Relaxed structures: TiSn3Se8

Biaxial strain was applied to TiSn3Se8 in the (100) plane. Positive strain is tensile. Indices refer to the conventional cell of the ordered crystal (P2/m). On the hexagonal axes of the simpler crystal in which Ti and Sn aren't told apart, (100) is of the type {0001}. The atoms and the rest of the lattice relaxed, so that the only stress is the imposed one.

TiSn3Se8 (P2/m), relaxed in r2SCAN+D3(BJ) (VASP):
{"group": "P2/m", "cell": {"a": 6.16, "b": 7.556, "c": 6.55, "beta": 90.29}, "sites": [["Se", "2m", 0.2552, 0, 0.6677], ["Se", "2n", 0.2514, 0.5, 0.6797], ["Se", "4o", 0.2506, 0.2607, 0.1606], ["Sn", "1a", 0, 0, 0], ["Sn", "2k", 0, 0.2537, 0.5], ["Ti", "1b", 0, 0.5, 0]]}

TiSn3Se8 (P2/m), relaxed in vdW-DF2 (SIESTA) (doubtful: it relaxed to a cell whose proportions differ from the given one's by over 8%):
{"group": "P2/m", "cell": {"a": 6.025, "b": 8.097, "c": 7.043, "beta": 90.28}, "sites": [["Se", "2m", 0.2771, 0, 0.6657], ["Se", "2n", 0.2617, 0.5, 0.6915], ["Se", "4o", 0.2597, 0.2702, 0.1545], ["Sn", "1a", 0, 0, 0], ["Sn", "2k", 0, 0.2538, 0.5], ["Ti", "1b", 0, 0.5, 0]]}

TiSn3Se8 (P2/m), +0.75% biaxial strain in the (100) plane, relaxed in r2SCAN+D3(BJ) (VASP):
{"group": "P2/m", "cell": {"a": 6.114, "b": 7.611, "c": 6.599, "beta": 90.29}, "sites": [["Se", "2m", 0.2555, 0, 0.6679], ["Se", "2n", 0.2514, 0.5, 0.6795], ["Se", "4o", 0.2505, 0.2607, 0.1605], ["Sn", "1a", 0, 0, 0], ["Sn", "2k", 0, 0.2536, 0.5], ["Ti", "1b", 0, 0.5, 0]]}

TiSn3Se8 (P2/m), +0.75% biaxial strain in the (100) plane, relaxed in PBE+D3(BJ) (VASP):
{"group": "P2/m", "cell": {"a": 5.777, "b": 7.653, "c": 6.645, "beta": 90.46}, "sites": [["Se", "2m", 0.2755, 0, 0.6676], ["Se", "2n", 0.2665, 0.5, 0.6838], ["Se", "4o", 0.2657, 0.2643, 0.1587], ["Sn", "1a", 0, 0, 0], ["Sn", "2k", 0, 0.253, 0.5], ["Ti", "1b", 0, 0.5, 0]]}

TiSn3Se8 (P2/m), +0.75% biaxial strain in the (100) plane, relaxed in vdW-DF2 (SIESTA) (doubtful: it relaxed to a cell whose proportions differ from the given one's by over 8%):
{"group": "P2/m", "cell": {"a": 5.965, "b": 8.159, "c": 7.097, "beta": 90.18}, "sites": [["Se", "2m", 0.2786, 0, 0.6652], ["Se", "2n", 0.2626, 0.5, 0.6923], ["Se", "4o", 0.26, 0.2707, 0.1541], ["Sn", "1a", 0, 0, 0], ["Sn", "2k", 0, 0.2538, 0.5], ["Ti", "1b", 0, 0.5, 0]]}

TiSn3Se8 (P2/m), +1.5% biaxial strain in the (100) plane, relaxed in r2SCAN+D3(BJ) (VASP):
{"group": "P2/m", "cell": {"a": 6.058, "b": 7.668, "c": 6.648, "beta": 90.29}, "sites": [["Se", "2m", 0.2563, 0, 0.6682], ["Se", "2n", 0.2517, 0.5, 0.6795], ["Se", "4o", 0.2508, 0.2607, 0.1605], ["Sn", "1a", 0, 0, 0], ["Sn", "2k", 0, 0.2536, 0.5], ["Ti", "1b", 0, 0.5, 0]]}

TiSn3Se8 (P2/m), +1.5% biaxial strain in the (100) plane, relaxed in PBE+D3(BJ) (VASP):
{"group": "P2/m", "cell": {"a": 5.719, "b": 7.71, "c": 6.694, "beta": 90.48}, "sites": [["Se", "2m", 0.2768, 0, 0.6677], ["Se", "2n", 0.2669, 0.5, 0.684], ["Se", "4o", 0.2659, 0.2645, 0.1586], ["Sn", "1a", 0, 0, 0], ["Sn", "2k", 0, 0.2529, 0.5], ["Ti", "1b", 0, 0.5, 0]]}

TiSn3Se8 (P2/m), +1.5% biaxial strain in the (100) plane, relaxed in vdW-DF2 (SIESTA) (doubtful: it relaxed to a cell whose proportions differ from the given one's by over 8%):
{"group": "P2/m", "cell": {"a": 5.904, "b": 8.219, "c": 7.15, "beta": 90.03}, "sites": [["Se", "2m", 0.2802, 0, 0.3354], ["Se", "2n", 0.2637, 0.5, 0.3073], ["Se", "4o", 0.2606, 0.2712, 0.8467], ["Sn", "1a", 0, 0, 0], ["Sn", "2k", 0, 0.2539, 0.5], ["Ti", "1b", 0, 0.5, 0]]}

TiSn3Se8 (P2/m), +2.25% biaxial strain in the (100) plane, relaxed in r2SCAN+D3(BJ) (VASP):
{"group": "P2/m", "cell": {"a": 5.997, "b": 7.725, "c": 6.697, "beta": 90.27}, "sites": [["Se", "2m", 0.2573, 0, 0.6685], ["Se", "2n", 0.2522, 0.5, 0.6795], ["Se", "4o", 0.2512, 0.2608, 0.1604], ["Sn", "1a", 0, 0, 0], ["Sn", "2k", 0, 0.2535, 0.5], ["Ti", "1b", 0, 0.5, 0]]}

TiSn3Se8 (P2/m), +2.25% biaxial strain in the (100) plane, relaxed in PBE+D3(BJ) (VASP):
{"group": "P2/m", "cell": {"a": 5.661, "b": 7.767, "c": 6.744, "beta": 90.47}, "sites": [["Se", "2m", 0.2783, 0, 0.6677], ["Se", "2n", 0.2673, 0.5, 0.6842], ["Se", "4o", 0.2662, 0.2647, 0.1585], ["Sn", "1a", 0, 0, 0], ["Sn", "2k", 0, 0.2529, 0.5], ["Ti", "1b", 0, 0.5, 0]]}

TiSn3Se8 (P2/m), +2.25% biaxial strain in the (100) plane, relaxed in vdW-DF2 (SIESTA) (doubtful: it relaxed to a cell whose proportions differ from the given one's by over 8%):
{"group": "P2/m", "cell": {"a": 5.848, "b": 8.28, "c": 7.203, "beta": 90.12}, "sites": [["Se", "2m", 0.2816, 0, 0.336], ["Se", "2n", 0.2644, 0.5, 0.3067], ["Se", "4o", 0.261, 0.2719, 0.8472], ["Sn", "1a", 0, 0, 0], ["Sn", "2k", 0, 0.254, 0.5], ["Ti", "1b", 0, 0.5, 0]]}

TiSn3Se8 (P2/m), +2.25% biaxial strain in the (100) plane, other dimensions held, relaxed in r2SCAN+D3(BJ) (VASP):
{"group": "P2/m", "cell": {"a": 6.16, "b": 7.725, "c": 6.697, "beta": 90.29}, "sites": [["Se", "2m", 0.2508, 0, 0.6684], ["Se", "2n", 0.2467, 0.5, 0.6793], ["Se", "4o", 0.2456, 0.2607, 0.1605], ["Sn", "1a", 0, 0, 0], ["Sn", "2k", 0, 0.2538, 0.5], ["Ti", "1b", 0, 0.5, 0]]}

TiSn3Se8 (P2/m), +2.25% biaxial strain in the (100) plane, other dimensions held, relaxed in PBE+D3(BJ) (VASP):
{"group": "P2/m", "cell": {"a": 5.828, "b": 7.767, "c": 6.744, "beta": 90.46}, "sites": [["Se", "2m", 0.2703, 0, 0.6681], ["Se", "2n", 0.2613, 0.5, 0.6839], ["Se", "4o", 0.2602, 0.2643, 0.1585], ["Sn", "1a", 0, 0, 0], ["Sn", "2k", 0, 0.2532, 0.5], ["Ti", "1b", 0, 0.5, 0]]}

TiSn3Se8 (P2/m), +2.25% biaxial strain in the (100) plane, other dimensions held, relaxed in vdW-DF2 (SIESTA) (doubtful: it relaxed to a cell whose proportions differ from the given one's by over 8%):
{"group": "P2/m", "cell": {"a": 6.023, "b": 8.28, "c": 7.203, "beta": 90.31}, "sites": [["Se", "2m", 0.2742, 0, 0.6658], ["Se", "2n", 0.2583, 0.5, 0.6949], ["Se", "4o", 0.2555, 0.2719, 0.1535], ["Sn", "1a", 0, 0, 0], ["Sn", "2k", 0, 0.254, 0.5], ["Ti", "1b", 0, 0.5, 0]]}
